Computed properties of HfNbSnO6 (Imm2)

This crystal was derived from HfZrTiO6 (Imm2; itself made from HfO2 by substitution) by replacing Zr by Nb, then replacing Ti by Sn.

Method
The geometry is from PBE (420 eV cutoff) under symmetry constraints. Values from the machine-learned potential MACE-MPA-0 and r2SCAN follow a separate relaxation.

Computing times, on virtual CPUs of a shared Intel Xeon (Granite Rapids) server
Method | k-points | One run
PBE | 9×9×9 | 3 min on 1 CPU
r2SCAN | 9×9×9 | 71 s on 8 CPUs
MACE-MPA-0 | n/a | under 1 s on 1 CPU
One run is the wall time to compute the 9-atom cell from scratch, at fixed geometry with those k-points, plus any analysis of its bands, orbitals and charges, which differs between methods.

A machine-learned potential finds that this structure, once disturbed, distorts and gains at least 85 meV per atom. The density of states is a broadened average over interpolated bands, and can be 20% or more from the value at the Fermi level itself.

Properties
Property | PBE | MACE-MPA-0 | r2SCAN
Formation energy (eV/atom) | −2.380 | −2.566 | n/a
Volume per atom (Å³) | 11.04 | 11.01 | 10.70
Density of states at E_F (states/eV per atom) | 0.14 | n/a | 0.17

It has no band gap in PBE.

Stability
At 0 K, MACE-MPA-0 finds it unstable, with imaginary vibration at the zone centre (down to 127i cm⁻¹).

Structure
data_HfNbSnO6
_symmetry_space_group_name_H-M 'Imm2'
_symmetry_Int_Tables_number 44
_cell_length_a 3.597
_cell_length_b 5.128
_cell_length_c 10.774
_cell_angle_alpha 90
_cell_angle_beta 90
_cell_angle_gamma 90
loop_
_atom_site_label
_atom_site_fract_x
_atom_site_fract_y
_atom_site_fract_z
O1 0 0.2511 0.505
O2 0 0.2377 0.8286
O3 0 0.2604 0.1646
Sn1 0 0 0.3333
Nb1 0 0 0.6691
Hf1 0 0 0.0011